Crystal record: In3Al4As4Sb3 (R3m)

The starting structure is that of AlAs (F-43m), with 3/7 of the Al replaced by In and 3/7 of the As replaced by Sb in one ordered arrangement.

Method
Structure relaxed by r2SCAN in the program VASP. Also run on that structure: the hybrid HSE06 (VASP). Relaxed separately: PBEsol (VASP) and the machine-learned potential SevenNet-0.

Computing times, on virtual CPUs of a shared AMD EPYC server
Method | k-points | One run
r2SCAN (VASP) | 7×7×7 | 4.3 min on 8 CPUs
PBEsol (VASP) | 7×7×7 | 5.1 min on 6 CPUs
HSE06 (VASP) | 4×4×4 | 34 min on 16 CPUs
SevenNet-0 | n/a | under 1 s on 1 CPU
One run is the wall time to compute the 14-atom cell from scratch, at fixed geometry with those k-points, plus any analysis of its bands, orbitals and charges, which differs between methods. Semilocal runs correct the energies, forces and stresses of HSE06 (VASP) for a coarse k-mesh, and a single run's time leaves them out.

Spin-orbit coupling is left out of the properties listed below, though the crystal holds Sb. The HSE06 k-mesh is coarse, which can put its gap about 0.1 eV off.

Structure
The crystal is trigonal (R3m). Its primitive cell in extended XYZ format, in Å:
14
Lattice="2.1455 3.7162 0 -2.1455 3.7162 0 0 -2.4775 24.5687" pbc="T T T"
Al 0 4.955 24.082
Al 0 0 20.897
Al 0 2.477 17.72
Al 0 2.477 7.071
As 0 4.955 21.615
As 0 0 18.432
As 0 2.477 15.272
As 0 4.955 11.733
In 0 4.955 14.371
In 0 0 10.827
In 0 4.955 3.251
Sb 0 0 7.994
Sb 0 2.477 4.416
Sb 0 4.955 0.443

Properties
Band gap (eV): r2SCAN gives 0.03, HSE06 gives 0.37, PBEsol gives 0.00
Formation energy (eV/atom): r2SCAN gives −0.360, PBEsol gives −0.187, SevenNet-0 gives −0.253
Volume per atom (Å³): r2SCAN gives 27.98, PBEsol gives 27.80, SevenNet-0 gives 28.88
Bulk modulus (GPa): SevenNet-0 gives 48

The r2SCAN gap is so narrow that the bands may be crossed or inverted.

Stability
At 0 K, SevenNet-0 finds no imaginary vibration in a supercell of 56 atoms.